Relaxed structures: HfTi3CN

In HfTi3CN, every Hf atom was replaced by Mo, Ru or W. Each began in the structure of HfTi3CN, and the atoms and the lattice relaxed within its symmetry.

HfTi3CN (Amm2), relaxed in r2SCAN (our DFT code):
{"group": "Amm2", "cell": {"a": 3.141, "b": 7.029, "c": 7.316}, "sites": [["C", "2b", 0.5, 0, 0.5096], ["Hf", "2b", 0.5, 0, 0.2051], ["N", "2a", 0, 0, 0.9879], ["Ti", "2b", 0.5, 0, 0.7977], ["Ti", "4d", 0, 0.2018, 0.4999]]}

HfTi3CN (Amm2), relaxed in PBEsol (our DFT code):
{"group": "Amm2", "cell": {"a": 3.119, "b": 6.979, "c": 7.274}, "sites": [["C", "2b", 0.5, 0, 0.5091], ["Hf", "2b", 0.5, 0, 0.2045], ["N", "2a", 0, 0, 0.9878], ["Ti", "2b", 0.5, 0, 0.7976], ["Ti", "4d", 0, 0.2021, 0.5005]]}

HfTi3CN (Amm2), relaxed in optB88-vdW (VASP):
{"group": "Amm2", "cell": {"a": 3.146, "b": 7.039, "c": 7.331}, "sites": [["C", "2b", 0.5, 0, 0.5092], ["Hf", "2b", 0.5, 0, 0.2048], ["N", "2a", 0, 0, 0.9882], ["Ti", "2b", 0.5, 0, 0.7974], ["Ti", "4d", 0, 0.2019, 0.5002]]}

HfTi3CN (Amm2), relaxed in SOGGA (VASP):
{"group": "Amm2", "cell": {"a": 3.113, "b": 6.97, "c": 7.26}, "sites": [["C", "2b", 0.5, 0, 0.5087], ["Hf", "2b", 0.5, 0, 0.2042], ["N", "2a", 0, 0, 0.9886], ["Ti", "2b", 0.5, 0, 0.7974], ["Ti", "4d", 0, 0.2022, 0.5005]]}

HfTi3CN (Amm2), relaxed in HISS (our DFT code):
{"group": "Amm2", "cell": {"a": 3.118, "b": 6.97, "c": 7.274}, "sites": [["C", "2b", 0.5, 0, 0.5114], ["Hf", "2b", 0.5, 0, 0.2057], ["N", "2a", 0, 0, 0.9852], ["Ti", "2b", 0.5, 0, 0.7987], ["Ti", "4d", 0, 0.2011, 0.4995]]}

HfTi3CN (Amm2), relaxed in HSE06 (our DFT code):
{"group": "Amm2", "cell": {"a": 3.128, "b": 6.993, "c": 7.297}, "sites": [["C", "2b", 0.5, 0, 0.5105], ["Hf", "2b", 0.5, 0, 0.2052], ["N", "2a", 0, 0, 0.9862], ["Ti", "2b", 0.5, 0, 0.7984], ["Ti", "4d", 0, 0.2014, 0.4999]]}

HfTi3CN (Amm2), relaxed in vdW-DF (SIESTA):
{"group": "Amm2", "cell": {"a": 3.184, "b": 7.123, "c": 7.419}, "sites": [["C", "2b", 0.5, 0, 0.5093], ["Hf", "2b", 0.5, 0, 0.2056], ["N", "2a", 0, 0, 0.9881], ["Ti", "2b", 0.5, 0, 0.7969], ["Ti", "4d", 0, 0.2017, 0.5001]]}

MoTi3CN (Amm2), unstable to distortion according to a learned potential, relaxed in PBEsol (our DFT code):
{"group": "Amm2", "cell": {"a": 3.055, "b": 6.976, "c": 6.919}, "sites": [["C", "2b", 0.5, 0, 0.5026], ["Mo", "2b", 0.5, 0, 0.2066], ["N", "2a", 0, 0, 0.9946], ["Ti", "2b", 0.5, 0, 0.7963], ["Ti", "4d", 0, 0.2071, 0.5]]}

MoTi3CN (Amm2), unstable to distortion according to a learned potential, relaxed in SOGGA (VASP):
{"group": "Amm2", "cell": {"a": 3.048, "b": 6.968, "c": 6.909}, "sites": [["C", "2b", 0.5, 0, 0.5024], ["Mo", "2b", 0.5, 0, 0.2065], ["N", "2a", 0, 0, 0.9948], ["Ti", "2b", 0.5, 0, 0.7962], ["Ti", "4d", 0, 0.2071, 0.5]]}

MoTi3CN (Amm2), unstable to distortion according to a learned potential, relaxed in HISS (our DFT code):
{"group": "Amm2", "cell": {"a": 3.088, "b": 6.909, "c": 6.855}, "sites": [["C", "2b", 0.5, 0, 0.5037], ["Mo", "2b", 0.5, 0, 0.2071], ["N", "2a", 0, 0, 0.9916], ["Ti", "2b", 0.5, 0, 0.7961], ["Ti", "4d", 0, 0.2083, 0.5008]]}

MoTi3CN (Amm2), unstable to distortion according to a learned potential, relaxed in HSE06 (our DFT code):
{"group": "Amm2", "cell": {"a": 3.09, "b": 6.945, "c": 6.885}, "sites": [["C", "2b", 0.5, 0, 0.5035], ["Mo", "2b", 0.5, 0, 0.207], ["N", "2a", 0, 0, 0.9931], ["Ti", "2b", 0.5, 0, 0.7961], ["Ti", "4d", 0, 0.2081, 0.5001]]}

MoTi3CN (Amm2), unstable to distortion according to a learned potential, relaxed in vdW-DF (SIESTA):
{"group": "Amm2", "cell": {"a": 3.13, "b": 7.099, "c": 7.062}, "sites": [["C", "2b", 0.5, 0, 0.5035], ["Mo", "2b", 0.5, 0, 0.2085], ["N", "2a", 0, 0, 0.993], ["Ti", "2b", 0.5, 0, 0.7953], ["Ti", "4d", 0, 0.2073, 0.4998]]}

RuTi3CN (Amm2), unstable to distortion according to a learned potential, relaxed in PBEsol (our DFT code):
{"group": "Amm2", "cell": {"a": 3.029, "b": 6.979, "c": 6.811}, "sites": [["C", "2b", 0.5, 0, 0.5002], ["N", "2a", 0, 0, 0.9942], ["Ru", "2b", 0.5, 0, 0.2089], ["Ti", "2b", 0.5, 0, 0.7985], ["Ti", "4d", 0, 0.2072, 0.4991]]}

RuTi3CN (Amm2), unstable to distortion according to a learned potential, relaxed in SOGGA (VASP):
{"group": "Amm2", "cell": {"a": 3.021, "b": 6.974, "c": 6.794}, "sites": [["C", "2b", 0.5, 0, 0.4998], ["N", "2a", 0, 0, 0.9952], ["Ru", "2b", 0.5, 0, 0.2084], ["Ti", "2b", 0.5, 0, 0.7983], ["Ti", "4d", 0, 0.2073, 0.4992]]}

RuTi3CN (Amm2), unstable to distortion according to a learned potential, relaxed in HISS (our DFT code):
{"group": "Amm2", "cell": {"a": 3.019, "b": 6.896, "c": 6.875}, "sites": [["C", "2b", 0.5, 0, 0.5051], ["N", "2a", 0, 0, 0.9852], ["Ru", "2b", 0.5, 0, 0.2145], ["Ti", "2b", 0.5, 0, 0.8], ["Ti", "4d", 0, 0.2043, 0.4976]]}

RuTi3CN (Amm2), unstable to distortion according to a learned potential, relaxed in HSE06 (our DFT code):
{"group": "Amm2", "cell": {"a": 3.029, "b": 6.947, "c": 6.861}, "sites": [["C", "2b", 0.5, 0, 0.5026], ["N", "2a", 0, 0, 0.989], ["Ru", "2b", 0.5, 0, 0.2119], ["Ti", "2b", 0.5, 0, 0.7995], ["Ti", "4d", 0, 0.2055, 0.4985]]}

RuTi3CN (Amm2), unstable to distortion according to a learned potential, relaxed in vdW-DF (SIESTA):
{"group": "Amm2", "cell": {"a": 3.121, "b": 7.058, "c": 7.001}, "sites": [["C", "2b", 0.5, 0, 0.5038], ["N", "2a", 0, 0, 0.9878], ["Ru", "2b", 0.5, 0, 0.2135], ["Ti", "2b", 0.5, 0, 0.7983], ["Ti", "4d", 0, 0.2067, 0.4983]]}

WTi3CN (Amm2), unstable to distortion according to a learned potential, relaxed in PBEsol (our DFT code):
{"group": "Amm2", "cell": {"a": 3.04, "b": 6.994, "c": 6.931}, "sites": [["C", "2b", 0.5, 0, 0.5027], ["N", "2a", 0, 0, 0.9951], ["Ti", "2b", 0.5, 0, 0.7958], ["Ti", "4d", 0, 0.2066, 0.4996], ["W", "2b", 0.5, 0, 0.2072]]}

WTi3CN (Amm2), unstable to distortion according to a learned potential, relaxed in optB88-vdW (VASP):
{"group": "Amm2", "cell": {"a": 3.073, "b": 7.046, "c": 6.994}, "sites": [["C", "2b", 0.5, 0, 0.5034], ["N", "2a", 0, 0, 0.9942], ["Ti", "2b", 0.5, 0, 0.7953], ["Ti", "4d", 0, 0.2069, 0.4993], ["W", "2b", 0.5, 0, 0.2084]]}

WTi3CN (Amm2), unstable to distortion according to a learned potential, relaxed in SOGGA (VASP):
{"group": "Amm2", "cell": {"a": 3.034, "b": 6.983, "c": 6.926}, "sites": [["C", "2b", 0.5, 0, 0.5028], ["N", "2a", 0, 0, 0.9949], ["Ti", "2b", 0.5, 0, 0.7957], ["Ti", "4d", 0, 0.2066, 0.4996], ["W", "2b", 0.5, 0, 0.2073]]}

WTi3CN (Amm2), unstable to distortion according to a learned potential, relaxed in HISS (our DFT code):
{"group": "Amm2", "cell": {"a": 3.032, "b": 6.96, "c": 6.918}, "sites": [["C", "2b", 0.5, 0, 0.5045], ["N", "2a", 0, 0, 0.9924], ["Ti", "2b", 0.5, 0, 0.7953], ["Ti", "4d", 0, 0.2071, 0.4994], ["W", "2b", 0.5, 0, 0.209]]}

WTi3CN (Amm2), unstable to distortion according to a learned potential, relaxed in HSE06 (our DFT code):
{"group": "Amm2", "cell": {"a": 3.047, "b": 6.988, "c": 6.936}, "sites": [["C", "2b", 0.5, 0, 0.504], ["N", "2a", 0, 0, 0.9934], ["Ti", "2b", 0.5, 0, 0.7953], ["Ti", "4d", 0, 0.2073, 0.4994], ["W", "2b", 0.5, 0, 0.2085]]}

WTi3CN (Amm2), unstable to distortion according to a learned potential, relaxed in vdW-DF (SIESTA):
{"group": "Amm2", "cell": {"a": 3.111, "b": 7.124, "c": 7.069}, "sites": [["C", "2b", 0.5, 0, 0.5031], ["N", "2a", 0, 0, 0.9942], ["Ti", "2b", 0.5, 0, 0.7944], ["Ti", "4d", 0, 0.207, 0.4994], ["W", "2b", 0.5, 0, 0.2095]]}

RuTi3CN (Amm2), held on the lattice of HfTi3CN, relaxed in r2SCAN (our DFT code):
{"group": "Amm2", "cell": {"a": 3.141, "b": 7.029, "c": 7.316}, "sites": [["C", "2b", 0.5, 0, 0.5076], ["N", "2a", 0, 0, 0.9781], ["Ru", "2b", 0.5, 0, 0.2254], ["Ti", "2b", 0.5, 0, 0.7985], ["Ti", "4d", 0, 0.206, 0.4952]]}

RuTi3CN (Amm2), held on the lattice of HfTi3CN, relaxed in PBEsol (our DFT code):
{"group": "Amm2", "cell": {"a": 3.119, "b": 6.979, "c": 7.274}, "sites": [["C", "2b", 0.5, 0, 0.5032], ["N", "2a", 0, 0, 0.9857], ["Ru", "2b", 0.5, 0, 0.2181], ["Ti", "2b", 0.5, 0, 0.7988], ["Ti", "4d", 0, 0.206, 0.4971]]}

RuTi3CN (Amm2), held on the lattice of HfTi3CN, relaxed in SOGGA (VASP):
{"group": "Amm2", "cell": {"a": 3.112, "b": 6.969, "c": 7.261}, "sites": [["C", "2b", 0.5, 0, 0.502], ["N", "2a", 0, 0, 0.9877], ["Ru", "2b", 0.5, 0, 0.2167], ["Ti", "2b", 0.5, 0, 0.7984], ["Ti", "4d", 0, 0.2061, 0.4976]]}

RuTi3CN (Amm2), held on the lattice of HfTi3CN, relaxed in HISS (our DFT code):
{"group": "Amm2", "cell": {"a": 3.118, "b": 6.969, "c": 7.275}, "sites": [["C", "2b", 0.5, 0, 0.5132], ["N", "2a", 0, 0, 0.9693], ["Ru", "2b", 0.5, 0, 0.2307], ["Ti", "2b", 0.5, 0, 0.8002], ["Ti", "4d", 0, 0.2036, 0.4933]]}

RuTi3CN (Amm2), held on the lattice of HfTi3CN, relaxed in HSE06 (our DFT code):
{"group": "Amm2", "cell": {"a": 3.128, "b": 6.993, "c": 7.297}, "sites": [["C", "2b", 0.5, 0, 0.5098], ["N", "2a", 0, 0, 0.9744], ["Ru", "2b", 0.5, 0, 0.2272], ["Ti", "2b", 0.5, 0, 0.7998], ["Ti", "4d", 0, 0.2046, 0.4944]]}

RuTi3CN (Amm2), held on the lattice of HfTi3CN, relaxed in vdW-DF (SIESTA):
{"group": "Amm2", "cell": {"a": 3.184, "b": 7.123, "c": 7.419}, "sites": [["C", "2b", 0.5, 0, 0.5095], ["N", "2a", 0, 0, 0.9755], ["Ru", "2b", 0.5, 0, 0.2271], ["Ti", "2b", 0.5, 0, 0.7979], ["Ti", "4d", 0, 0.2061, 0.495]]}
